Relaxed structures: Al4N3P

Biaxial strain was applied to Al4N3P in the (001) plane. Positive strain is tensile. Indices refer to the conventional cell of the ordered crystal (Pm). The atoms and the rest of the lattice relaxed, so that the only stress is the imposed one.

Al4N3P (Pm), relaxed in TPSS (VASP):
{"group": "Pm", "cell": {"a": 5.313, "b": 3.289, "c": 5.77, "beta": 90.58}, "sites": [["Al", "1a", 0.5223, 0, 0.7949], ["Al", "1a", 0.9347, 0, 0.1679], ["Al", "1b", 0.0173, 0.5, 0.6674], ["Al", "1b", 0.5256, 0.5, 0.3744], ["N", "1a", 0.8848, 0, 0.8187], ["N", "1b", 0.3863, 0.5, 0.6693], ["N", "1b", 0.8785, 0.5, 0.3494], ["P", "1a", 0.3706, 0, 0.158]]}

Al4N3P (Pm), relaxed in HISS (our DFT code):
{"group": "Pm", "cell": {"a": 5.267, "b": 3.259, "c": 5.727, "beta": 90.54}, "sites": [["Al", "1a", 0.5221, 0, 0.7954], ["Al", "1a", 0.9353, 0, 0.1678], ["Al", "1b", 0.0167, 0.5, 0.6671], ["Al", "1b", 0.526, 0.5, 0.3746], ["N", "1a", 0.8843, 0, 0.819], ["N", "1b", 0.3871, 0.5, 0.6685], ["N", "1b", 0.8776, 0.5, 0.349], ["P", "1a", 0.371, 0, 0.1586]]}

Al4N3P (Pm), relaxed in LDA (CP2K):
{"group": "Pm", "cell": {"a": 5.25, "b": 3.249, "c": 5.703, "beta": 90.55}, "sites": [["Al", "1a", 0.5226, 0, 0.7948], ["Al", "1a", 0.9333, 0, 0.1676], ["Al", "1b", 0.0173, 0.5, 0.6672], ["Al", "1b", 0.5257, 0.5, 0.3746], ["N", "1a", 0.8851, 0, 0.8186], ["N", "1b", 0.3867, 0.5, 0.6695], ["N", "1b", 0.8784, 0.5, 0.3493], ["P", "1a", 0.3708, 0, 0.1583]]}

Al4N3P (Pm), -1.5% biaxial strain in the (001) plane, relaxed in HSE06 (our DFT code):
{"group": "Pm", "cell": {"a": 5.207, "b": 3.225, "c": 5.81, "beta": 90.62}, "sites": [["Al", "1a", 0.5226, 0, 0.795], ["Al", "1a", 0.9314, 0, 0.1683], ["Al", "1b", 0.0159, 0.5, 0.6675], ["Al", "1b", 0.524, 0.5, 0.3756], ["N", "1a", 0.8864, 0, 0.8201], ["N", "1b", 0.3871, 0.5, 0.667], ["N", "1b", 0.8802, 0.5, 0.3519], ["P", "1a", 0.3724, 0, 0.1546]]}

Al4N3P (Pm), -1.5% biaxial strain in the (001) plane, relaxed in PBEsol (our DFT code):
{"group": "Pm", "cell": {"a": 5.212, "b": 3.231, "c": 5.822, "beta": 90.67}, "sites": [["Al", "1a", 0.523, 0, 0.7946], ["Al", "1a", 0.9294, 0, 0.1681], ["Al", "1b", 0.0162, 0.5, 0.6678], ["Al", "1b", 0.5238, 0.5, 0.3756], ["N", "1a", 0.8874, 0, 0.8201], ["N", "1b", 0.3869, 0.5, 0.6677], ["N", "1b", 0.8814, 0.5, 0.3523], ["P", "1a", 0.3719, 0, 0.1538]]}

Al4N3P (Pm), -1.5% biaxial strain in the (001) plane, relaxed in r2SCAN (our DFT code):
{"group": "Pm", "cell": {"a": 5.211, "b": 3.23, "c": 5.816, "beta": 90.57}, "sites": [["Al", "1a", 0.5222, 0, 0.7953], ["Al", "1a", 0.9316, 0, 0.1684], ["Al", "1b", 0.0158, 0.5, 0.6674], ["Al", "1b", 0.5239, 0.5, 0.3753], ["N", "1a", 0.8863, 0, 0.8197], ["N", "1b", 0.3871, 0.5, 0.667], ["N", "1b", 0.8802, 0.5, 0.352], ["P", "1a", 0.3729, 0, 0.1549]]}

Al4N3P (Pm), -1.5% biaxial strain in the (001) plane, relaxed in TPSS (VASP):
{"group": "Pm", "cell": {"a": 5.233, "b": 3.24, "c": 5.832, "beta": 90.64}, "sites": [["Al", "1a", 0.5225, 0, 0.7949], ["Al", "1a", 0.9321, 0, 0.1683], ["Al", "1b", 0.0162, 0.5, 0.6677], ["Al", "1b", 0.5236, 0.5, 0.3753], ["N", "1a", 0.8864, 0, 0.82], ["N", "1b", 0.3866, 0.5, 0.6673], ["N", "1b", 0.8803, 0.5, 0.3521], ["P", "1a", 0.3723, 0, 0.1543]]}

Al4N3P (Pm), -1.5% biaxial strain in the (001) plane, relaxed in HISS (our DFT code):
{"group": "Pm", "cell": {"a": 5.188, "b": 3.21, "c": 5.786, "beta": 90.6}, "sites": [["Al", "1a", 0.5223, 0, 0.7954], ["Al", "1a", 0.9327, 0, 0.1683], ["Al", "1b", 0.0158, 0.5, 0.6674], ["Al", "1b", 0.524, 0.5, 0.3755], ["N", "1a", 0.8859, 0, 0.8201], ["N", "1b", 0.3874, 0.5, 0.6666], ["N", "1b", 0.8794, 0.5, 0.3516], ["P", "1a", 0.3726, 0, 0.155]]}

Al4N3P (Pm), -1.5% biaxial strain in the (001) plane, relaxed in LDA (CP2K):
{"group": "Pm", "cell": {"a": 5.171, "b": 3.201, "c": 5.762, "beta": 90.6}, "sites": [["Al", "1a", 0.5229, 0, 0.7948], ["Al", "1a", 0.9304, 0, 0.168], ["Al", "1b", 0.0163, 0.5, 0.6674], ["Al", "1b", 0.5238, 0.5, 0.3755], ["N", "1a", 0.8868, 0, 0.82], ["N", "1b", 0.3871, 0.5, 0.6675], ["N", "1b", 0.8803, 0.5, 0.3521], ["P", "1a", 0.3725, 0, 0.1547]]}

Al4N3P (Pm), +1.5% biaxial strain in the (001) plane, relaxed in HSE06 (our DFT code):
{"group": "Pm", "cell": {"a": 5.365, "b": 3.323, "c": 5.692, "beta": 90.51}, "sites": [["Al", "1a", 0.522, 0, 0.795], ["Al", "1a", 0.9366, 0, 0.1673], ["Al", "1b", 0.0177, 0.5, 0.6667], ["Al", "1b", 0.5277, 0.5, 0.3738], ["N", "1a", 0.8833, 0, 0.8176], ["N", "1b", 0.3866, 0.5, 0.6709], ["N", "1b", 0.8767, 0.5, 0.3467], ["P", "1a", 0.3693, 0, 0.162]]}

Al4N3P (Pm), +1.5% biaxial strain in the (001) plane, relaxed in PBEsol (our DFT code):
{"group": "Pm", "cell": {"a": 5.371, "b": 3.329, "c": 5.698, "beta": 90.57}, "sites": [["Al", "1a", 0.5224, 0, 0.7944], ["Al", "1a", 0.9348, 0, 0.1673], ["Al", "1b", 0.0184, 0.5, 0.6671], ["Al", "1b", 0.5276, 0.5, 0.3738], ["N", "1a", 0.8841, 0, 0.8172], ["N", "1b", 0.3863, 0.5, 0.6718], ["N", "1b", 0.8778, 0.5, 0.3469], ["P", "1a", 0.3686, 0, 0.1614]]}

Al4N3P (Pm), +1.5% biaxial strain in the (001) plane, relaxed in r2SCAN (our DFT code):
{"group": "Pm", "cell": {"a": 5.37, "b": 3.328, "c": 5.7, "beta": 90.48}, "sites": [["Al", "1a", 0.5217, 0, 0.7953], ["Al", "1a", 0.937, 0, 0.1674], ["Al", "1b", 0.0176, 0.5, 0.6666], ["Al", "1b", 0.5275, 0.5, 0.3734], ["N", "1a", 0.8832, 0, 0.8176], ["N", "1b", 0.3866, 0.5, 0.6708], ["N", "1b", 0.8767, 0.5, 0.3468], ["P", "1a", 0.3696, 0, 0.1621]]}

Al4N3P (Pm), +1.5% biaxial strain in the (001) plane, relaxed in TPSS (VASP):
{"group": "Pm", "cell": {"a": 5.393, "b": 3.338, "c": 5.712, "beta": 90.53}, "sites": [["Al", "1a", 0.5219, 0, 0.7949], ["Al", "1a", 0.9371, 0, 0.1675], ["Al", "1b", 0.0182, 0.5, 0.6669], ["Al", "1b", 0.5274, 0.5, 0.3735], ["N", "1a", 0.8833, 0, 0.8175], ["N", "1b", 0.3862, 0.5, 0.6713], ["N", "1b", 0.8768, 0.5, 0.3468], ["P", "1a", 0.3691, 0, 0.1618]]}

Al4N3P (Pm), +1.5% biaxial strain in the (001) plane, relaxed in HISS (our DFT code):
{"group": "Pm", "cell": {"a": 5.346, "b": 3.308, "c": 5.671, "beta": 90.49}, "sites": [["Al", "1a", 0.5217, 0, 0.7955], ["Al", "1a", 0.9376, 0, 0.1673], ["Al", "1b", 0.0175, 0.5, 0.6666], ["Al", "1b", 0.5277, 0.5, 0.3737], ["N", "1a", 0.8829, 0, 0.8179], ["N", "1b", 0.387, 0.5, 0.6703], ["N", "1b", 0.8761, 0.5, 0.3465], ["P", "1a", 0.3695, 0, 0.1622]]}

Al4N3P (Pm), +1.5% biaxial strain in the (001) plane, relaxed in LDA (CP2K):
{"group": "Pm", "cell": {"a": 5.329, "b": 3.298, "c": 5.647, "beta": 90.51}, "sites": [["Al", "1a", 0.5223, 0, 0.7948], ["Al", "1a", 0.9359, 0, 0.1672], ["Al", "1b", 0.0182, 0.5, 0.6667], ["Al", "1b", 0.5274, 0.5, 0.3738], ["N", "1a", 0.8836, 0, 0.8174], ["N", "1b", 0.3866, 0.5, 0.6714], ["N", "1b", 0.8767, 0.5, 0.3467], ["P", "1a", 0.3693, 0, 0.162]]}

Al4N3P (Pm), +3% biaxial strain in the (001) plane, relaxed in HSE06 (our DFT code):
{"group": "Pm", "cell": {"a": 5.445, "b": 3.372, "c": 5.637, "beta": 90.47}, "sites": [["Al", "1a", 0.5216, 0, 0.7951], ["Al", "1a", 0.9387, 0, 0.1669], ["Al", "1b", 0.0184, 0.5, 0.666], ["Al", "1b", 0.5293, 0.5, 0.3729], ["N", "1a", 0.8821, 0, 0.8166], ["N", "1b", 0.3867, 0.5, 0.6727], ["N", "1b", 0.8752, 0.5, 0.3442], ["P", "1a", 0.368, 0, 0.1657]]}

Al4N3P (Pm), +3% biaxial strain in the (001) plane, relaxed in PBEsol (our DFT code):
{"group": "Pm", "cell": {"a": 5.45, "b": 3.379, "c": 5.641, "beta": 90.53}, "sites": [["Al", "1a", 0.5219, 0, 0.7944], ["Al", "1a", 0.937, 0, 0.167], ["Al", "1b", 0.0192, 0.5, 0.6665], ["Al", "1b", 0.5293, 0.5, 0.3729], ["N", "1a", 0.8827, 0, 0.8159], ["N", "1b", 0.3863, 0.5, 0.6738], ["N", "1b", 0.8761, 0.5, 0.3443], ["P", "1a", 0.3673, 0, 0.1653]]}

Al4N3P (Pm), +3% biaxial strain in the (001) plane, relaxed in r2SCAN (our DFT code):
{"group": "Pm", "cell": {"a": 5.449, "b": 3.377, "c": 5.647, "beta": 90.44}, "sites": [["Al", "1a", 0.5213, 0, 0.7954], ["Al", "1a", 0.9393, 0, 0.167], ["Al", "1b", 0.0181, 0.5, 0.666], ["Al", "1b", 0.529, 0.5, 0.3725], ["N", "1a", 0.882, 0, 0.8167], ["N", "1b", 0.3868, 0.5, 0.6725], ["N", "1b", 0.8751, 0.5, 0.3444], ["P", "1a", 0.3684, 0, 0.1657]]}

Al4N3P (Pm), +3% biaxial strain in the (001) plane, relaxed in TPSS (VASP):
{"group": "Pm", "cell": {"a": 5.473, "b": 3.388, "c": 5.656, "beta": 90.49}, "sites": [["Al", "1a", 0.5215, 0, 0.7949], ["Al", "1a", 0.9391, 0, 0.1671], ["Al", "1b", 0.019, 0.5, 0.6662], ["Al", "1b", 0.529, 0.5, 0.3725], ["N", "1a", 0.8821, 0, 0.8164], ["N", "1b", 0.3864, 0.5, 0.6731], ["N", "1b", 0.8752, 0.5, 0.3442], ["P", "1a", 0.3677, 0, 0.1657]]}

Al4N3P (Pm), +3% biaxial strain in the (001) plane, relaxed in HISS (our DFT code):
{"group": "Pm", "cell": {"a": 5.425, "b": 3.356, "c": 5.618, "beta": 90.46}, "sites": [["Al", "1a", 0.5213, 0, 0.7955], ["Al", "1a", 0.9397, 0, 0.1669], ["Al", "1b", 0.018, 0.5, 0.6659], ["Al", "1b", 0.5293, 0.5, 0.3727], ["N", "1a", 0.8817, 0, 0.817], ["N", "1b", 0.3871, 0.5, 0.672], ["N", "1b", 0.8746, 0.5, 0.3442], ["P", "1a", 0.3683, 0, 0.1659]]}

Al4N3P (Pm), +3% biaxial strain in the (001) plane, relaxed in LDA (CP2K):
{"group": "Pm", "cell": {"a": 5.407, "b": 3.347, "c": 5.594, "beta": 90.48}, "sites": [["Al", "1a", 0.5219, 0, 0.7948], ["Al", "1a", 0.9382, 0, 0.1669], ["Al", "1b", 0.0189, 0.5, 0.6662], ["Al", "1b", 0.5289, 0.5, 0.3728], ["N", "1a", 0.8823, 0, 0.8163], ["N", "1b", 0.3867, 0.5, 0.6732], ["N", "1b", 0.8751, 0.5, 0.3442], ["P", "1a", 0.368, 0, 0.1656]]}

Al4N3P (Pm), +3% biaxial strain in the (001) plane, other dimensions held, relaxed in HSE06 (our DFT code):
{"group": "Pm", "cell": {"a": 5.445, "b": 3.372, "c": 5.749, "beta": 90.58}, "sites": [["Al", "1a", 0.5216, 0, 0.7955], ["Al", "1a", 0.9392, 0, 0.1678], ["Al", "1b", 0.0169, 0.5, 0.6661], ["Al", "1b", 0.5278, 0.5, 0.3734], ["N", "1a", 0.8822, 0, 0.818], ["N", "1b", 0.3871, 0.5, 0.6701], ["N", "1b", 0.8752, 0.5, 0.3463], ["P", "1a", 0.3701, 0, 0.163]]}

Al4N3P (Pm), +3% biaxial strain in the (001) plane, other dimensions held, relaxed in PBEsol (our DFT code):
{"group": "Pm", "cell": {"a": 5.45, "b": 3.379, "c": 5.758, "beta": 90.64}, "sites": [["Al", "1a", 0.5219, 0, 0.7948], ["Al", "1a", 0.9375, 0, 0.1678], ["Al", "1b", 0.0177, 0.5, 0.6665], ["Al", "1b", 0.5276, 0.5, 0.3734], ["N", "1a", 0.8829, 0, 0.8176], ["N", "1b", 0.3866, 0.5, 0.6709], ["N", "1b", 0.8762, 0.5, 0.3465], ["P", "1a", 0.3697, 0, 0.1624]]}

Al4N3P (Pm), +3% biaxial strain in the (001) plane, other dimensions held, relaxed in r2SCAN (our DFT code):
{"group": "Pm", "cell": {"a": 5.449, "b": 3.377, "c": 5.756, "beta": 90.54}, "sites": [["Al", "1a", 0.5212, 0, 0.7958], ["Al", "1a", 0.9397, 0, 0.1678], ["Al", "1b", 0.0168, 0.5, 0.666], ["Al", "1b", 0.5275, 0.5, 0.373], ["N", "1a", 0.8821, 0, 0.8179], ["N", "1b", 0.3871, 0.5, 0.6699], ["N", "1b", 0.8752, 0.5, 0.3464], ["P", "1a", 0.3704, 0, 0.1631]]}

Al4N3P (Pm), +3% biaxial strain in the (001) plane, other dimensions held, relaxed in TPSS (VASP):
{"group": "Pm", "cell": {"a": 5.473, "b": 3.388, "c": 5.77, "beta": 90.6}, "sites": [["Al", "1a", 0.5215, 0, 0.7953], ["Al", "1a", 0.9396, 0, 0.1679], ["Al", "1b", 0.0175, 0.5, 0.6663], ["Al", "1b", 0.5274, 0.5, 0.3731], ["N", "1a", 0.8822, 0, 0.8178], ["N", "1b", 0.3867, 0.5, 0.6704], ["N", "1b", 0.8752, 0.5, 0.3464], ["P", "1a", 0.37, 0, 0.1628]]}

Al4N3P (Pm), +3% biaxial strain in the (001) plane, other dimensions held, relaxed in HISS (our DFT code):
{"group": "Pm", "cell": {"a": 5.425, "b": 3.356, "c": 5.727, "beta": 90.56}, "sites": [["Al", "1a", 0.5213, 0, 0.7959], ["Al", "1a", 0.9402, 0, 0.1677], ["Al", "1b", 0.0167, 0.5, 0.666], ["Al", "1b", 0.5278, 0.5, 0.3732], ["N", "1a", 0.8818, 0, 0.8183], ["N", "1b", 0.3875, 0.5, 0.6695], ["N", "1b", 0.8746, 0.5, 0.3461], ["P", "1a", 0.3703, 0, 0.1632]]}

Al4N3P (Pm), +3% biaxial strain in the (001) plane, other dimensions held, relaxed in LDA (CP2K):
{"group": "Pm", "cell": {"a": 5.407, "b": 3.347, "c": 5.703, "beta": 90.57}, "sites": [["Al", "1a", 0.5218, 0, 0.7952], ["Al", "1a", 0.9386, 0, 0.1677], ["Al", "1b", 0.0175, 0.5, 0.6662], ["Al", "1b", 0.5274, 0.5, 0.3733], ["N", "1a", 0.8825, 0, 0.8177], ["N", "1b", 0.387, 0.5, 0.6706], ["N", "1b", 0.8752, 0.5, 0.3463], ["P", "1a", 0.3701, 0, 0.163]]}
